Relaxed structures: LiLa2NbO6

Films of LiLa2NbO6 with (010) faces were cut to different thicknesses. Each has the bulk's composition, and bare surfaces. The in-plane lattice was held at the bulk's, and all atoms relaxed.

The (010) surface of LiLa2NbO6 (P21/c), 5.8 Å film, relaxed in HSE06:
20
Lattice="5.6027 -0.0009 0 -0.0502 7.9323 0 0 0 18.3469" pbc="T T F"
O 1.429 3.895 6.604
O 1.882 0.201 6.871
La 2.487 6.072 7.209
O 5.173 2.002 7.64
La 2.829 1.993 7.795
Li 0.177 0.117 7.883
Nb 0.102 3.821 7.912
O 3.862 4.285 8.092
O 0.459 5.844 8.183
O 3.784 7.462 8.845
O 1.008 3.496 9.502
O 3.286 1.877 10.164
O 1.086 0.319 10.255
Nb 2.878 7.786 10.435
Li 2.954 4.083 10.464
La 0.002 5.959 10.552
O 2.347 5.968 10.707
La 5.314 2.106 11.138
O 4.658 4.167 11.476
O 4.206 7.861 11.742

The (010) surface of LiLa2NbO6 (P21/c), 5.8 Å film, relaxed in PBEsol:
20
Lattice="5.5771 -0.0004 0 -0.0492 7.8851 0 0 0 18.3469" pbc="T T F"
O 1.461 3.865 6.638
O 1.881 0.19 6.881
La 2.496 6.026 7.213
O 5.119 1.999 7.624
La 2.789 1.982 7.817
Nb 0.095 3.807 7.941
Li 0.195 0.096 7.972
O 0.445 5.826 8.156
O 3.821 4.276 8.256
O 3.785 7.415 8.829
O 1.021 3.473 9.518
O 1.057 0.334 10.091
O 3.258 1.883 10.19
Li 2.959 4.038 10.375
Nb 2.859 7.749 10.405
La -0.024 5.924 10.53
O 2.306 5.942 10.723
La 5.309 2.083 11.134
O 4.644 4.133 11.465
O 4.225 7.808 11.708

The (010) surface of LiLa2NbO6 (P21/c), 5.8 Å film, relaxed in r2SCAN:
20
Lattice="5.62 0.0028 0 -0.0451 7.9474 0 0 0 18.3469" pbc="T T F"
O 1.456 3.892 6.618
O 1.892 0.191 6.882
La 2.515 6.077 7.212
O 5.175 2.018 7.645
La 2.814 1.994 7.809
Nb 0.099 3.835 7.927
Li 0.193 0.104 7.964
O 0.448 5.866 8.148
O 3.864 4.307 8.23
O 3.822 7.49 8.842
O 1.034 3.515 9.504
O 1.077 0.332 10.117
O 3.28 1.894 10.199
Li 2.98 4.079 10.382
Nb 2.886 7.81 10.42
La -0.018 5.967 10.538
O 2.342 5.99 10.702
La 5.347 2.105 11.135
O 4.68 4.166 11.465
O 4.244 7.867 11.729

The (010) surface of LiLa2NbO6 (P21/c), 8.6 Å film, relaxed in HSE06:
30
Lattice="5.6027 -0.0009 0 -0.0502 7.9323 0 0 0 21.2255" pbc="T T F"
O 2.265 0.182 6.688
O 1.837 3.797 6.731
La 2.8 6.062 7.203
O 5.353 2.042 7.463
Li 0.561 0.168 7.641
La 3.052 1.896 7.834
O 0.575 5.858 7.819
Nb 0.326 3.806 7.864
O 4.136 4.325 8.384
O 3.744 7.381 8.989
O 1.086 3.587 9.531
O 1.147 0.311 9.581
La 5.495 6.07 10.137
O 3.388 1.87 10.288
Nb 2.801 0 10.613
Li 2.776 3.966 10.613
O 2.164 6.062 10.938
La 0.058 1.862 11.088
O 4.406 7.62 11.644
O 4.467 4.344 11.695
O 1.808 0.551 12.237
O 1.417 3.606 12.841
O 4.978 2.074 13.406
Nb 5.227 4.125 13.362
La 2.501 6.036 13.391
Li 4.992 7.763 13.584
O 0.199 5.89 13.762
La 2.752 1.869 14.023
O 3.715 4.135 14.495
O 3.287 7.749 14.537

The (010) surface of LiLa2NbO6 (P21/c), 8.6 Å film, relaxed in PBEsol:
30
Lattice="5.5771 -0.0004 0 -0.0492 7.8851 0 0 0 21.2255" pbc="T T F"
O 2.205 0.184 6.742
O 1.825 3.793 6.766
La 2.764 6.038 7.277
O 5.25 2.044 7.443
Li 0.463 0.149 7.647
O 0.5 5.842 7.811
La 2.969 1.897 7.899
Nb 0.276 3.794 7.872
O 4.07 4.317 8.51
O 3.771 7.412 8.978
O 1.076 3.544 9.525
O 1.14 0.328 9.56
La 5.46 6.028 10.146
O 3.35 1.892 10.369
Nb 2.789 0 10.613
Li 2.764 3.942 10.613
O 2.178 5.993 10.856
La 0.068 1.857 11.079
O 4.452 4.341 11.701
O 4.388 7.556 11.666
O 1.756 0.473 12.248
O 1.458 3.568 12.715
La 2.559 5.987 13.326
O 5.028 2.043 13.414
Nb 5.252 4.09 13.354
Li 5.065 7.736 13.578
O 0.278 5.841 13.783
La 2.764 1.847 13.948
O 3.703 4.092 14.459
O 3.323 7.701 14.484

The (010) surface of LiLa2NbO6 (P21/c), 8.6 Å film, relaxed in r2SCAN:
30
Lattice="5.62 0.0028 0 -0.0451 7.9474 0 0 0 21.2255" pbc="T T F"
O 2.226 0.186 6.714
O 1.823 3.817 6.736
La 2.788 6.088 7.246
O 5.32 2.057 7.461
Li 0.489 0.16 7.646
O 0.52 5.881 7.808
La 3.005 1.909 7.866
Nb 0.289 3.822 7.861
O 4.114 4.344 8.464
O 3.798 7.465 8.978
O 1.088 3.588 9.519
O 1.159 0.326 9.556
La 5.51 6.08 10.151
O 3.37 1.899 10.358
Nb 2.81 0.001 10.613
Li 2.787 3.975 10.613
O 2.205 6.051 10.868
La 0.065 1.87 11.075
O 4.487 4.362 11.707
O 4.416 7.624 11.669
O 1.777 0.485 12.248
O 1.461 3.606 12.761
O 5.055 2.069 13.417
Nb 5.286 4.128 13.365
La 2.57 6.041 13.359
Li 5.086 7.79 13.58
O 0.255 5.893 13.765
La 2.787 1.863 13.98
O 3.752 4.133 14.489
O 3.349 7.764 14.512

The (010) surface of LiLa2NbO6 (P21/c), 11.5 Å film, relaxed in HSE06:
40
Lattice="5.6027 -0.0009 0 -0.0502 7.9323 0 0 0 24.1041" pbc="T T F"
O 2.124 0.203 6.699
O 1.709 3.829 6.673
La 2.661 6.087 7.238
O 5.204 2.059 7.404
Li 0.401 0.174 7.643
La 2.91 1.937 7.799
Nb 0.191 3.824 7.797
O 0.432 5.869 7.81
O 4.007 4.328 8.359
O 3.668 7.452 8.982
O 0.972 3.559 9.444
O 1.036 0.339 9.576
La 5.362 6.013 10.166
O 3.255 1.895 10.315
Nb 2.679 0.029 10.567
Li 2.607 3.847 10.71
O 2.097 6.041 10.786
La 5.534 1.929 11.024
O 4.26 7.56 11.668
O 4.469 4.407 11.827
O 1.693 0.441 12.277
O 1.484 3.594 12.436
La 2.708 5.896 13.08
O 4.923 2.074 13.318
Li 5.383 7.813 13.394
Nb 5.455 3.994 13.537
O 0.428 5.861 13.789
La 2.585 2.047 13.938
O 3.812 4.304 14.528
O 3.748 7.525 14.66
O 0.892 3.486 15.122
O 1.23 0.363 15.746
O 3.258 1.902 16.294
La 0.084 5.903 16.305
Nb 2.967 7.79 16.307
Li 3.177 4.14 16.461
O 2.378 6.026 16.7
La 5.488 2.12 16.866
O 4.9 4.169 17.405
O 4.485 7.795 17.432

The (010) surface of LiLa2NbO6 (P21/c), 11.5 Å film, relaxed in PBEsol:
40
Lattice="5.5771 -0.0004 0 -0.0492 7.8851 0 0 0 24.1041" pbc="T T F"
O 1.721 3.817 6.741
O 2.082 0.179 6.764
La 2.646 6.045 7.344
O 5.126 2.059 7.393
Li 0.324 0.138 7.673
Nb 0.162 3.805 7.838
O 0.371 5.842 7.826
La 2.853 1.92 7.861
O 3.966 4.3 8.537
O 3.709 7.458 8.986
O 0.99 3.51 9.466
O 1.042 0.345 9.574
La 5.35 5.974 10.198
O 3.253 1.904 10.366
Nb 2.691 0.035 10.584
Li 2.676 3.867 10.629
O 2.127 5.979 10.744
La 5.527 1.912 11.04
O 4.264 7.512 11.692
O 4.449 4.36 11.816
O 1.685 0.417 12.289
O 1.5 3.57 12.412
La 2.714 5.855 13.064
O 4.94 2.036 13.36
Nb 5.454 3.977 13.521
Li 5.44 7.809 13.475
O 0.44 5.847 13.739
La 2.586 2.031 13.906
O 3.806 4.287 14.53
O 3.754 7.452 14.638
O 0.945 3.516 15.118
O 1.202 0.358 15.567
La 0.04 5.862 16.243
O 3.184 1.899 16.278
Nb 2.926 7.747 16.266
Li 3.088 4.081 16.431
O 2.313 6.002 16.711
La 5.459 2.103 16.76
O 4.846 4.122 17.34
O 4.485 7.759 17.363

The (010) surface of LiLa2NbO6 (P21/c), 11.5 Å film, relaxed in r2SCAN:
40
Lattice="5.62 0.0028 0 -0.0451 7.9474 0 0 0 24.1041" pbc="T T F"
O 2.105 0.189 6.727
O 1.715 3.843 6.692
La 2.669 6.099 7.296
O 5.196 2.07 7.407
Li 0.351 0.152 7.658
La 2.886 1.937 7.823
Nb 0.173 3.834 7.809
O 0.392 5.885 7.809
O 4.007 4.332 8.459
O 3.73 7.515 8.981
O 0.996 3.56 9.446
O 1.06 0.344 9.562
La 5.395 6.022 10.192
O 3.261 1.914 10.36
Nb 2.706 0.034 10.577
Li 2.663 3.883 10.665
O 2.149 6.037 10.751
La 5.562 1.934 11.019
O 4.293 7.58 11.689
O 4.484 4.39 11.817
O 1.697 0.415 12.287
O 1.506 3.605 12.415
La 2.729 5.906 13.085
O 4.981 2.065 13.353
Li 5.451 7.858 13.439
Nb 5.494 4.009 13.527
O 0.429 5.886 13.744
La 2.607 2.047 13.912
O 3.847 4.319 14.542
O 3.784 7.535 14.658
O 0.943 3.54 15.123
O 1.219 0.357 15.645
O 3.225 1.912 16.295
La 0.053 5.91 16.281
Nb 2.961 7.809 16.295
Li 3.138 4.127 16.446
O 2.364 6.042 16.697
La 5.502 2.126 16.808
O 4.893 4.164 17.377
O 4.503 7.818 17.412
